Relaxed structures: Ni3IrGe2Si2

Films of Ni3IrGe2Si2 with (100) faces were cut to different thicknesses. Each has the bulk's composition, and bare surfaces. Indices refer to the conventional cell of the ordered crystal (I4mm). On the tetragonal axes of the simpler crystal in which Ir and Ni aren't told apart, (100) is of the type {110}. The in-plane lattice was held at the bulk's, and all atoms relaxed.

The (100) surface of Ni3IrGe2Si2 (I4mm), 4.6 Å film, relaxed in PBE:
16
Lattice="9.8079 0 0 0 4.6316 0 0 0 15.3158" pbc="T T F"
Si 0.768 0 6.41
Ge 8.923 2.316 6.429
Ni 3.333 0 6.489
Si 5.717 0 6.519
Ni 8.152 0 6.495
Ge 4.159 2.316 6.515
Ir 1.617 2.316 6.593
Ni 6.563 2.316 6.766
Ni 1.659 0 8.55
Ir 6.521 0 8.723
Ge 9.063 0 8.801
Si 0.813 2.316 8.797
Ni 3.248 2.316 8.821
Ni 8.237 2.316 8.827
Ge 4.019 0 8.887
Si 5.672 2.316 8.906

The (100) surface of Ni3IrGe2Si2 (I4mm), 6.9 Å film, relaxed in PBE:
24
Lattice="9.8079 0 0 0 4.6316 0 0 0 17.6316" pbc="T T F"
Ge 4.157 2.316 6.441
Ge 8.942 2.316 6.371
Si 0.809 0 6.504
Si 5.728 0 6.502
Ni 8.163 0 6.53
Ni 3.291 0 6.556
Ir 1.628 2.316 6.67
Ni 6.565 2.316 6.691
Ni 1.624 0 8.816
Ge 4.041 0 8.816
Ir 6.529 0 8.816
Ge 9.04 0 8.816
Si 0.721 2.316 8.816
Ni 3.321 2.316 8.816
Si 5.659 2.316 8.816
Ni 8.196 2.316 8.816
Ni 6.565 2.316 10.941
Ir 1.628 2.316 10.962
Si 0.809 0 11.127
Ni 3.291 0 11.076
Si 5.728 0 11.129
Ni 8.163 0 11.102
Ge 4.157 2.316 11.191
Ge 8.942 2.316 11.26

The (100) surface of Ni3IrGe2Si2 (I4mm), 9.3 Å film, relaxed in PBE:
32
Lattice="9.8079 0 0 0 4.6316 0 0 0 19.9474" pbc="T T F"
Ge 8.928 2.316 6.287
Ge 4.153 2.316 6.389
Ir 1.616 2.316 6.513
Si 0.831 0 6.554
Ni 3.282 0 6.633
Si 5.749 0 6.625
Ni 8.114 0 6.602
Ni 6.555 2.316 6.554
Si 0.759 2.316 8.673
Ni 3.319 2.316 8.741
Si 5.697 2.316 8.694
Ni 8.183 2.316 8.717
Ge 9.055 0 8.801
Ge 4.048 0 8.857
Ni 1.633 0 9.025
Ir 6.542 0 9.062
Ir 1.638 2.316 10.886
Ni 6.537 2.316 10.922
Ge 4.151 2.316 11.147
Ge 8.952 2.316 11.091
Ni 3.279 0 11.231
Ni 8.223 0 11.206
Si 0.793 0 11.254
Si 5.663 0 11.275
Si 0.845 2.316 13.322
Ni 3.21 2.316 13.345
Ni 8.186 2.316 13.315
Ni 1.651 0 13.393
Ir 6.52 0 13.434
Si 5.735 2.316 13.394
Ge 9.057 0 13.558
Ge 4.024 0 13.661

The (100) surface of Ni3IrGe2Si2 (I4mm), 11.6 Å film, relaxed in PBE:
40
Lattice="9.8079 0 0 0 4.6316 0 0 0 22.2632" pbc="T T F"
Ge 4.152 2.316 6.435
Ge 8.94 2.316 6.363
Si 0.828 0 6.506
Ni 3.292 0 6.537
Si 5.735 0 6.534
Ni 8.149 0 6.551
Ir 1.624 2.316 6.621
Ni 6.566 2.316 6.682
Ge 4.041 0 8.772
Ge 9.054 0 8.784
Si 0.773 2.316 8.804
Ni 3.284 2.316 8.831
Si 5.685 2.316 8.819
Ni 8.188 2.316 8.833
Ni 1.644 0 8.879
Ir 6.535 0 8.884
Si 0.786 0 11.132
Ni 3.267 0 11.132
Si 5.665 0 11.132
Ni 8.186 0 11.132
Ir 1.635 2.316 11.132
Ge 4.146 2.316 11.132
Ni 6.543 2.316 11.132
Ge 8.949 2.316 11.132
Ni 1.644 0 13.384
Ir 6.535 0 13.379
Ni 3.284 2.316 13.432
Si 5.685 2.316 13.444
Ni 8.188 2.316 13.43
Ge 4.041 0 13.491
Ge 9.054 0 13.48
Si 0.773 2.316 13.459
Ir 1.624 2.316 15.642
Ni 6.566 2.316 15.581
Ni 3.292 0 15.726
Si 5.735 0 15.73
Ni 8.149 0 15.712
Si 0.828 0 15.757
Ge 4.152 2.316 15.829
Ge 8.94 2.316 15.9
